Relaxed structures: ZrTe2

Sheets with different numbers of (0001) layers were taken from layered ZrTe2, stacked as in the bulk. Each sheet stands free in vacuum, and its atoms and in-plane lattice relaxed.

A sheet of ZrTe2 (P-3m1), 1 layer, relaxed in PBE+D3(BJ) (GPAW):
3
Lattice="3.8861 0 0 -1.9431 3.3655 0 0 0 16.6481" pbc="T T F"
Te 1.943 1.122 6.499
Zr 0 0 8.324
Te 0 2.244 10.149

A sheet of ZrTe2 (P-3m1), 2 layers, relaxed in PBE+D3(BJ) (GPAW):
6
Lattice="3.8715 0 0 -1.9357 3.3528 0 0 0 23.1889" pbc="T T F"
Te 1.936 1.118 6.471
Zr 0 0 8.308
Te 0 2.235 10.126
Te 1.936 1.118 13.063
Zr 0 0 14.881
Te 0 2.235 16.718

A sheet of ZrTe2 (P-3m1), 3 layers, relaxed in PBE+D3(BJ) (GPAW):
9
Lattice="3.8685 0 0 -1.9342 3.3502 0 0 0 29.7298" pbc="T T F"
Te 1.934 1.117 6.462
Zr 0 0 8.3
Te 0 2.233 10.12
Te 1.934 1.117 13.042
Zr 0 0 14.865
Te 0 2.233 16.688
Te 1.934 1.117 19.61
Zr 0 0 21.43
Te 0 2.233 23.268

A sheet of ZrTe2 (P-3m1), 4 layers, relaxed in PBE+D3(BJ) (GPAW):
12
Lattice="3.867 0 0 -1.9335 3.3489 0 0 0 36.2706" pbc="T T F"
Te 1.933 1.116 6.481
Zr 0 0 8.319
Te 0 2.233 10.14
Te 1.933 1.116 13.047
Zr 0 0 14.869
Te 0 2.233 16.693
Te 1.933 1.116 19.578
Zr 0 0 21.401
Te 0 2.233 23.223
Te 1.933 1.116 26.131
Zr 0 0 27.952
Te 0 2.233 29.79
